Relaxed structures: PbSiP2

Biaxial strain was applied to PbSiP2 in the (0001) plane. Positive strain is tensile. Indices refer to the conventional cell of the ordered crystal (P3m1). The atoms and the rest of the lattice relaxed, so that the only stress is the imposed one.

PbSiP2 (P3m1), -1.6% biaxial strain in the (0001) plane, relaxed in PBE+D3(BJ) (Quantum ESPRESSO):
{"group": "P3m1", "cell": {"a": 3.661, "c": 8.503}, "sites": [["P", "1a", 0, 0, 0.7996], ["P", "1c", "2/3", "1/3", 0.4284], ["Pb", "1c", "2/3", "1/3", 0.9815], ["Si", "1a", 0, 0, 0.5406]]}

PbSiP2 (P3m1), -0.8% biaxial strain in the (0001) plane, relaxed in PBE+D3(BJ) (Quantum ESPRESSO):
{"group": "P3m1", "cell": {"a": 3.691, "c": 8.49}, "sites": [["P", "1a", 0, 0, 0.8], ["P", "1c", "2/3", "1/3", 0.429], ["Pb", "1c", "2/3", "1/3", 0.9806], ["Si", "1a", 0, 0, 0.5403]]}

PbSiP2 (P3m1), +0.8% biaxial strain in the (0001) plane, relaxed in PBE+D3(BJ) (Quantum ESPRESSO):
{"group": "P3m1", "cell": {"a": 3.75, "c": 8.438}, "sites": [["P", "1a", 0, 0, 0.8013], ["P", "1c", "2/3", "1/3", 0.4292], ["Pb", "1c", "2/3", "1/3", 0.98], ["Si", "1a", 0, 0, 0.5395]]}

PbSiP2 (P3m1), +1.6% biaxial strain in the (0001) plane, relaxed in PBE+D3(BJ) (Quantum ESPRESSO):
{"group": "P3m1", "cell": {"a": 3.78, "c": 8.42}, "sites": [["P", "1a", 0, 0, 0.8019], ["P", "1c", "2/3", "1/3", 0.4296], ["Pb", "1c", "2/3", "1/3", 0.9793], ["Si", "1a", 0, 0, 0.5392]]}

PbSiP2 (P3m1), +1.6% biaxial strain in the (0001) plane, other dimensions held, relaxed in PBE+D3(BJ) (Quantum ESPRESSO):
{"group": "P3m1", "cell": {"a": 3.78, "c": 8.458}, "sites": [["P", "1a", 0, 0, 0.8014], ["P", "1c", "2/3", "1/3", 0.4305], ["Pb", "1c", "2/3", "1/3", 0.9782], ["Si", "1a", 0, 0, 0.5399]]}
